Relaxed structures: HfW2Fe9

One point defect at a time was put into HfW2Fe9: Fe vacancy (6-fold site); W vacancy. The perfect cell has 36 atoms. Its lattice was held, and the atoms relaxed.

HfW2Fe9 (R-3m), spin-polarized, relaxed in r2SCAN:
{"group": "R-3m", "cell": {"a": 4.811, "c": 23.562}, "sites": [["Fe", "3b", 0, 0, 0.5], ["Fe", "6c", 0, 0, 0.3332], ["Fe", "18h", 0.0025, 0.5013, 0.9148], ["Hf", "3a", 0, 0, 0], ["W", "6c", 0, 0, 0.1477]]}

HfW2Fe9 (R-3m), spin-polarized, relaxed in PBEsol:
{"group": "R-3m", "cell": {"a": 4.666, "c": 22.711}, "sites": [["Fe", "3b", 0, 0, 0.5], ["Fe", "6c", 0, 0, 0.3354], ["Fe", "18h", 0.0081, 0.504, 0.9145], ["Hf", "3a", 0, 0, 0], ["W", "6c", 0, 0, 0.1405]]}

HfW2Fe9 (R-3m), spin-polarized, relaxed in r2SCAN+rVV10:
{"group": "R-3m", "cell": {"a": 4.794, "c": 23.47}, "sites": [["Fe", "3b", 0, 0, 0.5], ["Fe", "6c", 0, 0, 0.3332], ["Fe", "18h", 0.0026, 0.5013, 0.9148], ["Hf", "3a", 0, 0, 0], ["W", "6c", 0, 0, 0.1475]]}

A neutral Fe vacancy (6-fold site) in HfW2Fe9 (R-3m), 36-atom cell, spin-polarized, relaxed in r2SCAN:
{"group": "C2/m", "cell": {"a": 8.332, "b": 14.432, "c": 8.331, "beta": 109.48}, "sites": [["Fe", "4h", 0, 0.1659, 0.5], ["Fe", "4i", 0.0904, 0.5, 0.2779], ["Fe", "4i", 0.1596, 0.5, 0.9894], ["Fe", "8j", 0.0866, 0.1642, 0.2549], ["Fe", "8j", 0.156, 0.4176, 0.7217], ["Fe", "8j", 0.1634, 0.2517, 0.7448], ["Fe", "8j", 0.1692, 0.1655, 0.0031], ["Fe", "8j", 0.1713, 0.0826, 0.748], ["Hf", "2a", 0, 0, 0], ["Hf", "4g", 0, 0.3321, 0], ["W", "4i", 0.1379, 0, 0.4404], ["W", "8j", 0.1507, 0.3293, 0.44]]}

A neutral Fe vacancy (6-fold site) in HfW2Fe9 (R-3m), 36-atom cell, spin-polarized, relaxed in PBEsol:
{"group": "C2/m", "cell": {"a": 8.081, "b": 13.997, "c": 8.035, "beta": 109.59}, "sites": [["Fe", "4h", 0, 0.1656, 0.5], ["Fe", "4i", 0.0898, 0.5, 0.277], ["Fe", "4i", 0.16, 0.5, 0.9958], ["Fe", "8j", 0.0887, 0.1651, 0.2554], ["Fe", "8j", 0.1573, 0.4177, 0.7264], ["Fe", "8j", 0.1654, 0.2524, 0.7445], ["Fe", "8j", 0.1696, 0.0814, 0.7436], ["Fe", "8j", 0.1698, 0.1635, 0.9997], ["Hf", "2a", 0, 0, 0], ["Hf", "4g", 0, 0.331, 0], ["W", "4i", 0.1398, 0, 0.4231], ["W", "8j", 0.1417, 0.3312, 0.424]]}

A neutral W vacancy in HfW2Fe9 (R-3m), 36-atom cell, spin-polarized, relaxed in r2SCAN:
35
Lattice="-2.4053 1.3887 7.854 7.2159 4.1661 0 0 8.3322 0" pbc="T T T"
Fe 4.809 5.561 0.017
Fe 2.411 6.948 0.011
Fe 2.412 9.717 0.015
Fe 7.21 9.719 0.017
Fe 4.81 11.103 0.011
Fe 1.201 2.084 2.012
Fe 0.003 4.177 2.029
Fe 4.812 4.168 2.025
Fe 1.202 6.247 2.025
Fe 3.618 6.242 2.04
Fe 6.005 6.241 2.029
Fe 2.398 8.346 2.034
Fe 3.592 10.414 2.034
Fe 6.025 10.41 2.04
W 2.401 4.163 3.467
W 0.001 8.338 3.467
Fe -0.018 2.788 3.934
Fe 2.422 6.957 3.939
Fe 4.808 11.088 3.939
W -0.004 5.553 4.415
W 4.81 5.56 4.415
W 2.417 9.714 4.397
Fe -1.212 3.477 5.829
Fe 1.219 3.465 5.847
Fe 1.181 7.623 5.847
Fe 3.627 7.643 5.823
Fe 0.014 9.71 5.847
Fe 4.816 9.702 5.823
Fe 3.61 11.83 5.847
Fe 2.388 5.548 5.853
Fe -1.205 7.656 5.853
Hf 2.408 9.719 7.742
Hf 0 5.556 7.835
Hf 4.81 5.555 7.835
Fe 4.807 8.334 7.84

A neutral W vacancy in HfW2Fe9 (R-3m), 36-atom cell, spin-polarized, relaxed in PBEsol:
35
Lattice="-2.3328 1.3468 7.5704 6.9984 4.0405 0 0 8.0811 0" pbc="T T T"
Fe -0.011 2.7 0.047
Fe 2.339 6.737 0.024
Hf 4.66 8.084 0.031
Fe 4.667 10.768 0.024
Fe 1.185 2.009 1.941
Fe 4.664 4.062 1.937
Fe 1.148 6.051 1.937
Fe 0.017 4.072 1.963
Fe 3.518 6.03 1.962
Fe 5.813 6.03 1.963
Fe 2.318 8.113 1.962
Fe 3.464 10.099 1.962
Fe 5.868 10.1 1.962
W 2.33 4.039 3.232
W 0 8.084 3.232
Fe -0.001 2.694 3.792
Fe 2.331 6.735 3.789
Fe 4.664 10.776 3.789
W -0.075 5.343 4.344
W 4.666 5.475 4.344
W 2.407 9.385 4.348
Fe -1.199 3.386 5.621
Fe 1.206 3.36 5.619
Fe 2.312 5.356 5.61
Fe -1.15 7.442 5.61
Fe 1.132 7.406 5.618
Fe 3.533 7.428 5.622
Fe 0.027 9.397 5.619
Fe 4.665 9.389 5.622
Fe 3.483 11.479 5.618
Fe -0.006 2.697 7.534
Fe 2.343 6.748 7.535
Fe 4.659 10.759 7.535
Hf 0.004 5.389 7.558
Hf 4.666 5.383 7.558

A neutral W vacancy in HfW2Fe9 (R-3m), 36-atom cell, spin-polarized, relaxed in r2SCAN+rVV10:
35
Lattice="-2.3971 1.384 7.8233 7.1914 4.152 0 0 8.3039 0" pbc="T T T"
Fe -0.005 5.535 0.016
Fe 4.793 5.541 0.016
Fe 2.402 6.924 0.011
Fe 2.404 9.684 0.014
Fe 4.793 11.065 0.011
Fe 1.197 2.077 2.004
Fe 0.001 4.163 2.021
Fe 4.795 4.154 2.016
Fe 1.197 6.226 2.016
Fe 3.607 6.223 2.032
Fe 5.983 6.221 2.021
Fe 2.393 8.318 2.026
Fe 3.581 10.377 2.026
Fe 6.003 10.373 2.032
W 2.394 4.149 3.448
W 0.001 8.308 3.448
Fe -0.017 2.778 3.919
Fe 2.413 6.932 3.923
Fe 4.792 11.052 3.923
W -0.009 5.531 4.4
W 4.794 5.546 4.4
W 2.412 9.679 4.383
Fe -1.209 3.466 5.805
Fe 1.216 3.453 5.823
Fe 2.38 5.529 5.83
Fe -1.201 7.63 5.83
Fe 1.177 7.597 5.825
Fe 3.615 7.618 5.798
Fe 0.015 9.677 5.823
Fe 4.799 9.668 5.798
Fe 3.598 11.79 5.825
Hf 2.4 9.686 7.723
Hf -0.001 5.537 7.807
Hf 4.793 5.536 7.807
Fe 4.791 8.306 7.809
